Relaxed structures: NaNiSe2

Biaxial strain was applied to NaNiSe2 in the (001) plane. Positive strain is tensile. Indices refer to the conventional cell of the ordered crystal (C2/c). The atoms and the rest of the lattice relaxed, so that the only stress is the imposed one.

NaNiSe2 (C2/c), relaxed in PBE (SIESTA):
{"group": "C2/c", "cell": {"a": 6.996, "b": 10.323, "c": 5.472, "beta": 114.65}, "sites": [["Na", "4e", 0, 0.3664, 0.25], ["Ni", "4e", 0, 0.001, 0.75], ["Se", "8f", 0.2221, 0.1242, 0.1159]]}

NaNiSe2 (C2/c), -2% biaxial strain in the (001) plane, relaxed in PBEsol (VASP):
{"group": "C2/c", "cell": {"a": 6.735, "b": 9.669, "c": 5.375, "beta": 112.08}, "sites": [["Na", "4e", 0, 0.3626, 0.75], ["Ni", "4e", 0, 0.0025, 0.25], ["Se", "8f", 0.2272, 0.1242, 0.6051]]}

NaNiSe2 (C2/c), -2% biaxial strain in the (001) plane, relaxed in PBE (SIESTA):
{"group": "C2/c", "cell": {"a": 6.857, "b": 10.116, "c": 5.537, "beta": 113.41}, "sites": [["Na", "4e", 0, 0.3645, 0.25], ["Ni", "4e", 0, 0.0032, 0.75], ["Se", "8f", 0.2253, 0.1236, 0.1126]]}

NaNiSe2 (C2/c), -1% biaxial strain in the (001) plane, relaxed in PBEsol (VASP):
{"group": "C2/c", "cell": {"a": 6.803, "b": 9.768, "c": 5.326, "beta": 112.43}, "sites": [["Na", "4e", 0, 0.3639, 0.75], ["Ni", "4e", 0, 0.0019, 0.25], ["Se", "8f", 0.2256, 0.1247, 0.6066]]}

NaNiSe2 (C2/c), -1% biaxial strain in the (001) plane, relaxed in PBE (SIESTA):
{"group": "C2/c", "cell": {"a": 6.927, "b": 10.219, "c": 5.502, "beta": 114.12}, "sites": [["Na", "4e", 0, 0.3653, 0.75], ["Ni", "4e", 0, 0.0018, 0.25], ["Se", "8f", 0.2238, 0.124, 0.6144]]}

NaNiSe2 (C2/c), +1% biaxial strain in the (001) plane, relaxed in PBEsol (VASP):
{"group": "C2/c", "cell": {"a": 6.941, "b": 9.965, "c": 5.256, "beta": 113.21}, "sites": [["Na", "4e", 0, 0.3659, 0.25], ["Ni", "4e", 0, 0.0003, 0.25], ["Se", "8f", 0.222, 0.1252, 0.108]]}

NaNiSe2 (C2/c), +1% biaxial strain in the (001) plane, relaxed in PBE (SIESTA):
{"group": "C2/c", "cell": {"a": 7.069, "b": 10.426, "c": 5.454, "beta": 115.41}, "sites": [["Na", "4e", 0, 0.3676, 0.75], ["Ni", "4e", 0, 0.0003, 0.75], ["Se", "8f", 0.2201, 0.1244, 0.6177]]}

NaNiSe2 (C2/c), +2% biaxial strain in the (001) plane, relaxed in PBEsol (VASP):
{"group": "C2/c", "cell": {"a": 7.01, "b": 10.064, "c": 5.231, "beta": 113.62}, "sites": [["Na", "4e", 0, 0.3668, 0.75], ["Ni", "4e", 0, 0.0015, 0.75], ["Se", "8f", 0.2199, 0.1253, 0.6084]]}

NaNiSe2 (C2/c), +2% biaxial strain in the (001) plane, relaxed in PBE (SIESTA):
{"group": "C2/c", "cell": {"a": 7.139, "b": 10.529, "c": 5.424, "beta": 115.76}, "sites": [["Na", "4e", 0, 0.3689, 0.75], ["Ni", "4e", 0, 0.0012, 0.75], ["Se", "8f", 0.2182, 0.1244, 0.6183]]}

NaNiSe2 (C2/c), +2% biaxial strain in the (001) plane, other dimensions held, relaxed in PBEsol (VASP):
{"group": "C2/c", "cell": {"a": 7.01, "b": 10.064, "c": 5.305, "beta": 113.24}, "sites": [["Na", "4e", 0, 0.3669, 0.75], ["Ni", "4e", 0, 0.001, 0.75], ["Se", "8f", 0.2184, 0.1243, 0.6054]]}

NaNiSe2 (C2/c), +2% biaxial strain in the (001) plane, other dimensions held, relaxed in PBE (SIESTA):
{"group": "C2/c", "cell": {"a": 7.138, "b": 10.529, "c": 5.491, "beta": 115.11}, "sites": [["Na", "4e", 0, 0.3687, 0.25], ["Ni", "4e", 0, 0.0005, 0.25], ["Se", "8f", 0.217, 0.1232, 0.1147]]}
